Computed properties of Pt3In3BC (Amm2)

Pt3In3BC was modelled from Pt3Ga3BC (Amm2; itself made from Pt3B by substitution) by replacing Ga by In.

Method
The geometry is from PBE (VASP, 520 eV cutoff) under symmetry constraints. Values from the machine-learned potential PET-OMat-S follow a separate relaxation.

Computing times, on virtual CPUs of a shared server
Method | k-points | One run
PBE (VASP) | 12×6×6 | 3.6 min on 2 CPUs
PET-OMat-S | n/a | under 1 s on 1 CPU
One run is the wall time to compute the 8-atom cell from scratch, at fixed geometry with those k-points, plus any analysis of its bands, orbitals and charges, which differs between methods.

An atom moved by 2.3 Å as the cell relaxed, so its bonds may not be those that it was built with. The cell's proportions changed by 40% as it relaxed. A machine-learned potential finds that this structure, once disturbed, distorts and gains at least 68 meV per atom. The density of states is a broadened average over interpolated bands, and can be 20% or more from the value at the Fermi level itself. The formation energy's elemental references include diamond-cubic C.

Properties
Formation energy (eV/atom): PBE gives 0.252, PET-OMat-S gives 0.249
Volume per atom (Å³): PBE gives 21.47, PET-OMat-S gives 21.64
Density of states at E_F (states/eV per atom): PBE gives 0.43

It has no band gap in PBE, and the states at the Fermi level are mainly Pt d and In p.

Stability
At 0 K, PET-OMat-S finds it unstable, with imaginary vibration at the zone centre (down to 26i cm⁻¹). In PBE it is unstable against its elements.

Structure
{"space_group": "Amm2 (No. 38)", "abc_angstrom": [3.199, 6.779, 15.838], "angles": [90, 90, 90], "sites": [["B", "2b", 0.5, 0, 0.1717], ["C", "2a", 0, 0, 0.6585], ["In", "4d", 0, 0.2192, 0.464], ["In", "2b", 0.5, 0, 0.8318], ["Pt", "2a", 0, 0, 0.0897], ["Pt", "4e", 0.5, 0.3056, 0.1602]]}